Trigonal BaLaSn2Ge2 from first principles

BaLaSn2Ge2 was built from BaLaAl2Ge2 (P-3m1) by replacing Al by Sn.

The geometry is from r2SCAN (our DFT code, 500 eV cutoff) under symmetry constraints. Values from PBEsol (our DFT code) follow a separate relaxation.

Computing times, on virtual CPUs of a shared Intel Xeon server
Method | k-points | One run
r2SCAN (our DFT code) | 9×9×4 | 1.9 min on 1 CPU
PBEsol (our DFT code) | 9×9×4 | 78 s on 1 CPU
SCAN+rVV10 (VASP) | 9×9×4 | not given
r2SCAN+D3(BJ) (VASP) | 9×9×4 | not given
HSE06 (our DFT code) | 7×7×3 | 2.6 min on 4 CPUs
One run is the wall time to compute the 6-atom cell from scratch, at fixed geometry with those k-points, plus any analysis of its bands, orbitals and charges, which differs between methods.

The plasma energy is the unscreened one, from the bands' slopes on the Fermi surface, which was sampled on a fine grid of its own, and not on the k-mesh. It is not the plasmon's energy, which is shifted by transitions between bands. Among metals that have been measured, Drude fits to optical data mostly come within 10% of such values for simple and noble metals. They are up to about 40% lower for transition metals and their compounds, and lower still for strongly correlated ones. The mean over directions is a root mean square, and can be far from the value in any one direction: here the values in the basal plane and along c differ by a factor of up to 2.3. The product ρλ of resistivity and mean free path follows from the Fermi surface alone, which was sampled on a fine grid of its own, and not on the k-mesh. It assumes one mean free path λ for all electrons, and gives neither ρ nor λ by itself. The smaller it is, the less resistivity a thin film's or wire's surfaces add. As a guide to real films it is rough: among metals that have been measured, fits to resistivity against thickness match it for some, and are larger for most, at times tenfold. The mean over directions is a harmonic one, and can be far from the value in any one direction: here the values in the basal plane and along c differ by a factor of up to 3.7.

{"space_group": "P-3m1 (No. 164)", "abc_angstrom": [4.518, 4.518, 10.103], "angles": [90, 90, 120], "sites": [["Sn", "2d", 0.3333, 0.6667, 0.231], ["Ge", "2d", 0.6667, 0.3333, 0.3236], ["Ba", "1a", 0, 0, 0], ["La", "1b", 0, 0, 0.5]]}

Formation energy (eV/atom): r2SCAN gives −0.640, PBEsol gives −0.617
Volume per atom (Å³): r2SCAN gives 29.77, PBEsol gives 28.58
Drude plasma energy (mean over directions), in eV: r2SCAN gives 3.51, PBEsol gives 3.49
Resistivity times mean free path, ρλ (mean over directions), in 10⁻¹⁶ Ω m²: r2SCAN gives 25.3, PBEsol gives 24.2

It has no band gap in r2SCAN. It has none in HSE06 either.

At 0 K, PBEsol finds almost no stiffness against one strain.